TeSeMoO9 (Amm2)

This crystal was built from W2MoO9 (Cmmm; itself made from WO3 by substitution) by replacing 50% of the W by Te in an ordered pattern, then replacing W by Se.

How was it computed?
Structure relaxed by PBE in the program VASP. Also run on that structure: rSCAN (VASP). Relaxed separately: the machine-learned potential MACE-MPA-0.

Computing times, on virtual CPUs of a shared server
Method | k-points | One run
PBE (VASP) | 6×6×8 | 92 s on 8 CPUs
rSCAN (VASP) | 6×6×8 | 3.3 min on 8 CPUs
MACE-MPA-0 | n/a | under 1 s on 1 CPU
One run is the wall time to compute the 12-atom cell from scratch, at fixed geometry with those k-points, plus any analysis of its bands, orbitals and charges, which differs between methods.

A machine-learned potential finds that this structure, once disturbed, distorts and gains at least 90 meV per atom. The density of states is a broadened average over interpolated bands, and can be 20% or more from the value at the Fermi level itself. The orbitals' densities at the program's own Fermi level add up to more than the PBE density of states. Two such values in three are over 10% too low, and some by half.

Where are the atoms?
The crystal is orthorhombic (Amm2). Its primitive cell in extended XYZ format, in Å:
12
Lattice="2.6608 -7.9609 0 2.6608 7.9609 0 0 0 3.7943" pbc="T T T"
O 1.415 -3.986 0
O 1.325 -1.278 0
O 2.661 5.335 1.897
O 3.997 -1.278 0
O 4.016 1.401 0
O 2.661 0.079 1.897
O 1.306 1.401 0
O 3.906 -3.986 0
O 2.661 -5.658 1.897
Mo 2.661 0.046 0
Te 2.661 5.278 0
Se 2.661 -5.312 0

What does the calculation predict?
Property | Method and value
Formation energy (eV/atom) | PBE gives −0.811
Volume per atom (Å³) | PBE gives 13.40, MACE-MPA-0 gives 13.57
Density of states within 0.4 eV of E_F (states/eV per atom) | PBE gives 0.28, rSCAN gives 0.22

It has no band gap in PBE, and the states at the Fermi level are mainly O p. Local-orbital PBE in the program CP2K has no result, as its relaxation didn't settle in 14 steps.

What is known of its stability?
At 0 K, MACE-MPA-0 finds it unstable, with imaginary vibration at the zone centre (down to 345i cm⁻¹).